Relaxed structures: Si3C

One point defect at a time was put into Si3C: C vacancy; Si vacancy (site 2 of 3); H interstitial. The perfect cell has 40 atoms. Its lattice was held, and the atoms relaxed.

Si3C (Imm2), relaxed in r2SCAN:
{"group": "Imm2", "cell": {"a": 3.398, "b": 11.551, "c": 6.061}, "sites": [["C", "4d", 0, 0.3461, 0.6662], ["Si", "4d", 0, 0.1028, 0.3029], ["Si", "4d", 0, 0.1793, 0.6631], ["Si", "4d", 0, 0.3984, 0.3678]]}

A neutral C vacancy in Si3C (Imm2), 40-atom cell, relaxed in r2SCAN:
39
Lattice="-5.0965 -3.0307 -5.7753 5.0965 3.0307 -5.7753 6.7953 -6.0615 0" pbc="T T T"
Si 1.812 -0.946 -10.954
Si 3.334 -4.019 -9.228
Si 6.776 -3.9 -9.204
C 5.13 -7.011 -9.056
C 1.711 -0.951 -9.035
Si 5.082 -5.213 -8.397
Si 0.027 -1.793 -8.436
Si 3.41 -1.79 -8.423
Si 1.693 0.857 -8.432
Si 1.692 -5.348 -8.21
Si 3.604 -7.891 -6.153
Si 0.088 -1.791 -6.068
Si 9.975 -1.815 -6.131
Si 5.146 0.84 -6.059
Si 1.654 0.869 -6.074
Si -1.507 -5.229 -6.013
Si 4.908 -5.227 -6.046
Si 3.379 -1.79 -6.041
Si 6.731 -1.762 -5.971
Si 1.692 -6.48 -5.808
C -1.593 -0.98 -5.482
C 1.727 -0.937 -5.468
C 5.059 -0.962 -5.392
C 8.396 -0.956 -5.39
Si 6.676 -3.978 -5.155
Si 10.211 -3.953 -5.198
Si 0.387 -4.03 -5.137
Si 3.004 -4.029 -5.143
Si 5.106 -7.044 -3.566
Si 1.727 -0.966 -3.543
Si 5.138 -0.988 -3.45
C 3.343 -4.003 -3.251
C 6.778 -4.056 -3.237
C 0.032 -4.005 -3.239
Si 5.025 -4.878 -2.702
Si 8.54 -4.859 -2.71
Si 0.015 -2.195 -2.638
Si 3.408 -2.211 -2.599
Si 1.687 -4.802 -2.526

A neutral C vacancy in Si3C (Imm2), 40-atom cell, relaxed in PBEsol:
39
Lattice="-5.0478 -3.0365 -5.7668 5.0478 3.0365 -5.7668 6.7304 -6.0731 0" pbc="T T T"
Si 1.806 -0.945 -10.934
Si 3.281 -4.006 -9.234
Si 6.697 -3.91 -9.202
C 5.077 -7.025 -9.041
C 1.694 -0.949 -9.018
Si 5.013 -5.24 -8.368
Si 0.024 -1.788 -8.425
Si 3.378 -1.787 -8.418
Si 1.673 0.848 -8.403
Si 1.678 -5.359 -8.155
Si 3.557 -7.908 -6.137
Si 0.08 -1.8 -6.056
Si 9.888 -1.82 -6.12
Si 5.106 0.834 -6.055
Si 1.633 0.861 -6.056
Si -1.471 -5.246 -6.004
Si 4.837 -5.246 -6.027
Si 3.356 -1.801 -6.034
Si 6.669 -1.768 -5.965
Si 1.674 -6.47 -5.788
C -1.581 -0.982 -5.474
C 1.713 -0.947 -5.466
C 5.012 -0.961 -5.392
C 8.32 -0.958 -5.39
Si 10.118 -3.955 -5.188
Si 0.409 -4.039 -5.14
Si 2.952 -4.033 -5.144
Si 6.601 -3.98 -5.135
Si 5.057 -7.045 -3.569
Si 1.718 -0.96 -3.554
Si 5.109 -0.973 -3.466
C 3.312 -4.015 -3.253
C 6.715 -4.052 -3.218
C 0.032 -4.021 -3.244
Si 4.984 -4.877 -2.701
Si 8.452 -4.86 -2.706
Si 0.02 -2.222 -2.636
Si 3.389 -2.234 -2.594
Si 1.673 -4.814 -2.525

A neutral Si vacancy (site 2 of 3) in Si3C (Imm2), 40-atom cell, relaxed in r2SCAN:
39
Lattice="-5.0965 -3.0307 -5.7753 5.0965 3.0307 -5.7753 6.7953 -6.0615 0" pbc="T T T"
Si 1.823 -0.966 -10.878
Si 3.254 -4.009 -9.291
Si 6.784 -4.024 -9.269
C 5.092 -7.029 -8.988
C 1.701 -1.001 -8.975
Si 1.427 -5.249 -8.431
Si 5.021 -5.233 -8.408
Si -0.022 -1.836 -8.393
Si 3.407 -1.83 -8.404
Si 1.757 0.813 -8.393
Si -1.69 -5.295 -6.294
Si 1.603 -5.265 -6.084
Si 5.073 -5.256 -6.071
Si 3.4 -1.833 -6.054
Si 5.184 0.798 -6.055
Si 3.408 -7.868 -6.014
Si 0.015 -1.81 -6.004
Si 6.788 -1.818 -6.013
Si 1.73 0.792 -6.043
C 1.685 -7.046 -5.426
C 5.112 -7.034 -5.412
C 1.738 -0.993 -5.422
C 5.071 -0.987 -5.431
C 8.473 -0.978 -5.435
Si -0.102 -3.993 -5.093
Si 3.352 -4.019 -5.112
Si 6.787 -4.001 -5.13
Si 10.237 -3.99 -5.129
Si -1.54 -1.015 -3.481
Si 2.139 -1.011 -3.505
Si 4.663 -1.005 -3.513
C 3.389 -4.317 -3.301
C 0.04 -4.035 -3.196
C 6.762 -4.039 -3.218
Si 1.73 -4.88 -2.615
Si 5.056 -4.885 -2.629
Si 8.504 -4.862 -2.627
Si 0.288 -2.224 -2.637
Si 5.068 -4.845 -0.25

A neutral Si vacancy (site 2 of 3) in Si3C (Imm2), 40-atom cell, relaxed in PBEsol:
39
Lattice="-5.0478 -3.0365 -5.7668 5.0478 3.0365 -5.7668 6.7304 -6.0731 0" pbc="T T T"
Si 1.903 -0.948 -10.852
Si 3.214 -4.013 -9.296
Si 6.716 -4.033 -9.255
C 5.044 -7.056 -8.965
C 1.698 -1.007 -8.958
Si 1.402 -5.268 -8.423
Si 4.963 -5.255 -8.403
Si -0.012 -1.843 -8.385
Si 3.375 -1.845 -8.376
Si 1.751 0.809 -8.383
Si 1.537 -5.271 -6.069
Si 4.987 -5.245 -6.063
Si 3.382 -7.865 -6.004
Si 0.007 -1.792 -5.993
Si 3.365 -1.833 -6.03
Si 6.714 -1.834 -5.999
Si 10.08 -1.83 -6.013
Si 1.728 0.795 -6.03
Si 5.199 0.795 -6.042
C 1.668 -7.053 -5.419
C 5.058 -7.024 -5.413
C 1.715 -0.991 -5.412
C 5.033 -0.984 -5.42
C 8.395 -0.988 -5.446
Si -0.19 -3.976 -5.069
Si 3.282 -3.999 -5.07
Si 6.719 -4.011 -5.117
Si 3.447 2.069 -5.109
Si -1.513 -1.008 -3.485
Si 2.125 -1.017 -3.503
Si 4.614 -1.006 -3.509
C 3.35 -4.279 -3.255
C 0.028 -4.053 -3.181
C 6.696 -4.05 -3.203
Si 1.705 -4.9 -2.607
Si 5.007 -4.897 -2.623
Si 8.416 -4.878 -2.625
Si 0.296 -2.242 -2.638
Si 3.386 -2.347 -0.649

A neutral H interstitial in Si3C (Imm2), 40-atom cell, relaxed in r2SCAN:
{"group": "Cm", "cell": {"a": 11.859, "b": 11.551, "c": 9.106, "beta": 107.53}, "sites": [["C", "4b", 0.0923, 0.3452, 0.2005], ["C", "4b", 0.1905, 0.1561, 0.5977], ["C", "4b", 0.2915, 0.346, 0.0009], ["C", "4b", 0.392, 0.1544, 0.3998], ["C", "4b", 0.492, 0.3458, 0.8007], ["H", "2a", 0.3168, 0, 0.7888], ["Si", "4b", 0.0454, 0.3972, 0.3811], ["Si", "4b", 0.0725, 0.1013, 0.421], ["Si", "4b", 0.0903, 0.1791, 0.1973], ["Si", "4b", 0.151, 0.1006, 0.7812], ["Si", "4b", 0.1723, 0.3985, 0.8222], ["Si", "4b", 0.1899, 0.3219, 0.5971], ["Si", "4b", 0.2463, 0.3973, 0.1828], ["Si", "4b", 0.2735, 0.1014, 0.2222], ["Si", "4b", 0.2906, 0.1795, 0.9974], ["Si", "4b", 0.3451, 0.1006, 0.5872], ["Si", "4b", 0.3738, 0.3986, 0.6228], ["Si", "4b", 0.3902, 0.3201, 0.398], ["Si", "4b", 0.4462, 0.3971, 0.9809], ["Si", "4b", 0.4731, 0.1006, 0.022], ["Si", "4b", 0.4894, 0.1801, 0.7984]]}

A neutral H interstitial in Si3C (Imm2), 40-atom cell, relaxed in PBEsol:
{"group": "Cm", "cell": {"a": 11.781, "b": 11.534, "c": 9.065, "beta": 106.91}, "sites": [["C", "4b", 0.0922, 0.3457, 0.2007], ["C", "4b", 0.1909, 0.1552, 0.5983], ["C", "4b", 0.2917, 0.3464, 0.001], ["C", "4b", 0.3917, 0.154, 0.4002], ["C", "4b", 0.4922, 0.3461, 0.8003], ["H", "2a", 0.3204, 0, 0.7941], ["Si", "4b", 0.0451, 0.3972, 0.3809], ["Si", "4b", 0.073, 0.101, 0.4218], ["Si", "4b", 0.0896, 0.1798, 0.1963], ["Si", "4b", 0.1502, 0.1008, 0.7815], ["Si", "4b", 0.173, 0.3988, 0.8229], ["Si", "4b", 0.1892, 0.3209, 0.5962], ["Si", "4b", 0.246, 0.3972, 0.1824], ["Si", "4b", 0.2739, 0.1012, 0.2227], ["Si", "4b", 0.2899, 0.1801, 0.9963], ["Si", "4b", 0.3455, 0.1008, 0.5864], ["Si", "4b", 0.3741, 0.3988, 0.6234], ["Si", "4b", 0.3895, 0.3196, 0.3969], ["Si", "4b", 0.4461, 0.397, 0.9805], ["Si", "4b", 0.4733, 0.1004, 0.0224], ["Si", "4b", 0.4889, 0.1806, 0.7974]]}
